Relaxed structures: PbVO3

In PbVO3, every Pb atom was replaced by Ca or Cd. Each began in the structure of PbVO3, and the atoms and the lattice relaxed within its symmetry.

PbVO3 (P4mm), spin-polarized, relaxed in PBEsol:
{"group": "P4mm", "cell": {"a": 3.751, "c": 4.741}, "sites": [["O", "1a", 0, 0, 0.3549], ["O", "2c", 0, 0.5, 0.8821], ["Pb", "1b", 0.5, 0.5, 0.5658], ["V", "1a", 0, 0, 0.0051]]}

CaVO3 (Pm-3m), spin-polarized, unstable to distortion according to a learned potential, relaxed in PBEsol:
{"group": "Pm-3m", "cell": {"a": 3.755}, "sites": [["Ca", "1b", 0.5, 0.5, 0.5], ["O", "3d", 0, 0, 0.5], ["V", "1a", 0, 0, 0]]}

CdVO3 (P4mm), held on the lattice of PbVO3, spin-polarized, relaxed in PBEsol:
{"group": "P4mm", "cell": {"a": 3.751, "c": 4.741}, "sites": [["Cd", "1b", 0.5, 0.5, 0.595], ["O", "1a", 0, 0, 0.3437], ["O", "2c", 0, 0.5, 0.8778], ["V", "1a", 0, 0, 0.9958]]}
